Relaxed structures: MgZn3S2Se2

In MgZn3S2Se2, one Zn atom in 12 (next to 4 Se) was replaced by Cu, Cd or In. All runs used one cell of 32 atoms, in which the atoms and the lattice relaxed.

Cu substituting for Zn (next to 4 Se) in MgZn3S2Se2 (P3m1), 1 in 12, spin-polarized, relaxed in PBEsol (VASP):
{"group": "P3m1", "cell": {"a": 7.803, "c": 13.017}, "sites": [["Cu", "1a", 0, 0, 0.9954], ["Mg", "1c", "2/3", "1/3", 0.2614], ["Mg", "3d", 0.1648, 0.3296, 0.2626], ["S", "1a", 0, 0, 0.6859], ["S", "1c", "2/3", "1/3", 0.45], ["S", "3d", 0.1667, 0.3333, 0.4508], ["S", "3d", 0.5, 0, 0.6856], ["Se", "1a", 0, 0, 0.1775], ["Se", "1c", "2/3", "1/3", 0.9283], ["Se", "3d", 0.0013, 0.5006, 0.1811], ["Se", "3d", 0.1632, 0.3264, 0.9288], ["Zn", "1a", 0, 0, 0.5072], ["Zn", "1c", "2/3", "1/3", 0.7399], ["Zn", "3d", 0.0021, 0.5011, 0.9948], ["Zn", "3d", 0.1668, 0.3337, 0.7409], ["Zn", "3d", 0.5001, 0.0001, 0.5067]]}

Cd substituting for Zn (next to 4 Se) in MgZn3S2Se2 (P3m1), 1 in 12, relaxed in PBEsol (VASP):
{"group": "P3m1", "cell": {"a": 7.892, "c": 13.036}, "sites": [["Cd", "1a", 0, 0, 0.003], ["Mg", "1c", "2/3", "1/3", 0.2603], ["Mg", "3d", 0.1708, 0.3415, 0.2647], ["S", "1a", 0, 0, 0.6845], ["S", "1c", "2/3", "1/3", 0.4491], ["S", "3d", 0.1676, 0.3351, 0.4525], ["S", "3d", 0.5009, 0.0017, 0.6848], ["Se", "1a", 0, 0, 0.2006], ["Se", "1c", "2/3", "1/3", 0.9289], ["Se", "3d", 0.0001, 0.5, 0.1806], ["Se", "3d", 0.173, 0.346, 0.9239], ["Zn", "1a", 0, 0, 0.5049], ["Zn", "1c", "2/3", "1/3", 0.7402], ["Zn", "3d", 0.0004, 0.5002, 0.9933], ["Zn", "3d", 0.167, 0.334, 0.7366], ["Zn", "3d", 0.5007, 0.0014, 0.5064]]}

In substituting for Zn (next to 4 Se) in MgZn3S2Se2 (P3m1), 1 in 12, spin-polarized, relaxed in PBEsol (VASP):
{"group": "P3m1", "cell": {"a": 7.898, "c": 13.139}, "sites": [["In", "1a", 0, 0, 0.0072], ["Mg", "1c", "2/3", "1/3", 0.2599], ["Mg", "3d", 0.1733, 0.3466, 0.268], ["S", "1a", 0, 0, 0.6826], ["S", "1c", "2/3", "1/3", 0.4477], ["S", "3d", 0.1686, 0.3373, 0.454], ["S", "3d", 0.5018, 0.0035, 0.6839], ["Se", "1a", 0, 0, 0.2136], ["Se", "1c", "2/3", "1/3", 0.9284], ["Se", "3d", 0.0008, 0.5004, 0.1798], ["Se", "3d", 0.1756, 0.3513, 0.9203], ["Zn", "1a", 0, 0, 0.5024], ["Zn", "1c", "2/3", "1/3", 0.7398], ["Zn", "3d", 0.1675, 0.335, 0.733], ["Zn", "3d", 0.5002, 0.0004, 0.9937], ["Zn", "3d", 0.5013, 0.0026, 0.5067]]}
